Relaxed structures: Pd3Cu2

In Pd3Cu2, every Pd atom was replaced by Rh, Pt or Au. Each began in the structure of Pd3Cu2, and the atoms and the lattice relaxed within its symmetry.

Pd3Cu2 (R-3m), relaxed in r2SCAN (our DFT code):
{"group": "R-3m", "cell": {"a": 2.707, "c": 32.356}, "sites": [["Cu", "6c", 0, 0, 0.1966], ["Pd", "3a", 0, 0, 0], ["Pd", "6c", 0, 0, 0.4055]]}

Pd3Cu2 (R-3m), relaxed in r2SCAN+SOC (our DFT code):
{"group": "R-3m", "cell": {"a": 2.707, "c": 32.35}, "sites": [["Cu", "6c", 0, 0, 0.1966], ["Pd", "3a", 0, 0, 0], ["Pd", "6c", 0, 0, 0.4054]]}

Pd3Cu2 (R-3m), relaxed in TM (VASP):
{"group": "R-3m", "cell": {"a": 2.691, "c": 32.236}, "sites": [["Cu", "6c", 0, 0, 0.1968], ["Pd", "3a", 0, 0, 0], ["Pd", "6c", 0, 0, 0.405]]}

Pd3Cu2 (R-3m), relaxed in HSE06 (our DFT code):
{"group": "R-3m", "cell": {"a": 2.717, "c": 32.556}, "sites": [["Cu", "6c", 0, 0, 0.1972], ["Pd", "3a", 0, 0, 0], ["Pd", "6c", 0, 0, 0.4051]]}

Pd3Cu2 (R-3m), relaxed in LDA (SIESTA):
{"group": "R-3m", "cell": {"a": 2.655, "c": 31.865}, "sites": [["Cu", "6c", 0, 0, 0.1967], ["Pd", "3a", 0, 0, 0], ["Pd", "6c", 0, 0, 0.4051]]}

Rh3Cu2 (R-3m), relaxed in PBEsol (our DFT code):
{"group": "R-3m", "cell": {"a": 2.649, "c": 31.591}, "sites": [["Cu", "6c", 0, 0, 0.1978], ["Rh", "3a", 0, 0, 0], ["Rh", "6c", 0, 0, 0.4021]]}

Rh3Cu2 (R-3m), relaxed in r2SCAN+SOC (our DFT code):
{"group": "R-3m", "cell": {"a": 2.663, "c": 31.734}, "sites": [["Cu", "6c", 0, 0, 0.1977], ["Rh", "3a", 0, 0, 0], ["Rh", "6c", 0, 0, 0.4023]]}

Rh3Cu2 (R-3m), relaxed in TM (VASP):
{"group": "R-3m", "cell": {"a": 2.66, "c": 31.669}, "sites": [["Cu", "6c", 0, 0, 0.1974], ["Rh", "3a", 0, 0, 0], ["Rh", "6c", 0, 0, 0.4025]]}

Rh3Cu2 (R-3m), relaxed in HSE06 (our DFT code):
{"group": "R-3m", "cell": {"a": 2.659, "c": 31.901}, "sites": [["Cu", "6c", 0, 0, 0.1984], ["Rh", "3a", 0, 0, 0], ["Rh", "6c", 0, 0, 0.4013]]}

Rh3Cu2 (R-3m), relaxed in LDA (SIESTA):
{"group": "R-3m", "cell": {"a": 2.63, "c": 31.345}, "sites": [["Cu", "6c", 0, 0, 0.1975], ["Rh", "3a", 0, 0, 0], ["Rh", "6c", 0, 0, 0.4025]]}

Pt3Cu2 (R-3m), relaxed in r2SCAN (our DFT code):
{"group": "R-3m", "cell": {"a": 2.715, "c": 32.849}, "sites": [["Cu", "6c", 0, 0, 0.1961], ["Pt", "3a", 0, 0, 0], ["Pt", "6c", 0, 0, 0.4062]]}

Pt3Cu2 (R-3m), relaxed in PBEsol (our DFT code):
{"group": "R-3m", "cell": {"a": 2.704, "c": 32.609}, "sites": [["Cu", "6c", 0, 0, 0.1963], ["Pt", "3a", 0, 0, 0], ["Pt", "6c", 0, 0, 0.4058]]}

Pt3Cu2 (R-3m), relaxed in r2SCAN+SOC (our DFT code):
{"group": "R-3m", "cell": {"a": 2.715, "c": 32.831}, "sites": [["Cu", "6c", 0, 0, 0.1962], ["Pt", "3a", 0, 0, 0], ["Pt", "6c", 0, 0, 0.4061]]}

Pt3Cu2 (R-3m), relaxed in HSE06 (our DFT code):
{"group": "R-3m", "cell": {"a": 2.703, "c": 33.292}, "sites": [["Cu", "6c", 0, 0, 0.1968], ["Pt", "3a", 0, 0, 0], ["Pt", "6c", 0, 0, 0.4055]]}

Pt3Cu2 (R-3m), relaxed in LDA (SIESTA):
{"group": "R-3m", "cell": {"a": 2.685, "c": 32.296}, "sites": [["Cu", "6c", 0, 0, 0.196], ["Pt", "3a", 0, 0, 0], ["Pt", "6c", 0, 0, 0.406]]}

Au3Cu2 (R-3m), relaxed in r2SCAN (our DFT code):
{"group": "R-3m", "cell": {"a": 2.824, "c": 33.552}, "sites": [["Au", "3a", 0, 0, 0], ["Au", "6c", 0, 0, 0.4086], ["Cu", "6c", 0, 0, 0.1945]]}

Au3Cu2 (R-3m), relaxed in r2SCAN+SOC (our DFT code):
{"group": "R-3m", "cell": {"a": 2.816, "c": 33.489}, "sites": [["Au", "3a", 0, 0, 0], ["Au", "6c", 0, 0, 0.4084], ["Cu", "6c", 0, 0, 0.1946]]}

Au3Cu2 (R-3m), relaxed in TM (VASP):
{"group": "R-3m", "cell": {"a": 2.804, "c": 33.191}, "sites": [["Au", "3a", 0, 0, 0], ["Au", "6c", 0, 0, 0.4075], ["Cu", "6c", 0, 0, 0.1952]]}

Au3Cu2 (R-3m), relaxed in HSE06 (our DFT code):
{"group": "R-3m", "cell": {"a": 2.836, "c": 33.744}, "sites": [["Au", "3a", 0, 0, 0], ["Au", "6c", 0, 0, 0.4074], ["Cu", "6c", 0, 0, 0.1952]]}

Au3Cu2 (R-3m), relaxed in LDA (SIESTA):
{"group": "R-3m", "cell": {"a": 2.793, "c": 32.556}, "sites": [["Au", "3a", 0, 0, 0], ["Au", "6c", 0, 0, 0.4076], ["Cu", "6c", 0, 0, 0.1947]]}

Au3Cu2 (R-3m), held on the lattice of Pd3Cu2, relaxed in r2SCAN (our DFT code):
{"group": "R-3m", "cell": {"a": 2.707, "c": 32.353}, "sites": [["Au", "3a", 0, 0, 0], ["Au", "6c", 0, 0, 0.4081], ["Cu", "6c", 0, 0, 0.1945]]}

Au3Cu2 (R-3m), held on the lattice of Pd3Cu2, relaxed in PBEsol (our DFT code):
{"group": "R-3m", "cell": {"a": 2.686, "c": 32.175}, "sites": [["Au", "3a", 0, 0, 0], ["Au", "6c", 0, 0, 0.4077], ["Cu", "6c", 0, 0, 0.1947]]}

Au3Cu2 (R-3m), held on the lattice of Pd3Cu2, relaxed in r2SCAN+SOC (our DFT code):
{"group": "R-3m", "cell": {"a": 2.707, "c": 32.35}, "sites": [["Au", "3a", 0, 0, 0], ["Au", "6c", 0, 0, 0.408], ["Cu", "6c", 0, 0, 0.1946]]}

Au3Cu2 (R-3m), held on the lattice of Pd3Cu2, relaxed in HSE06 (our DFT code):
{"group": "R-3m", "cell": {"a": 2.717, "c": 32.56}, "sites": [["Au", "3a", 0, 0, 0], ["Au", "6c", 0, 0, 0.4076], ["Cu", "6c", 0, 0, 0.1949]]}

Au3Cu2 (R-3m), held on the lattice of Pd3Cu2, relaxed in LDA (SIESTA):
{"group": "R-3m", "cell": {"a": 2.655, "c": 31.865}, "sites": [["Au", "3a", 0, 0, 0], ["Au", "6c", 0, 0, 0.4077], ["Cu", "6c", 0, 0, 0.1945]]}
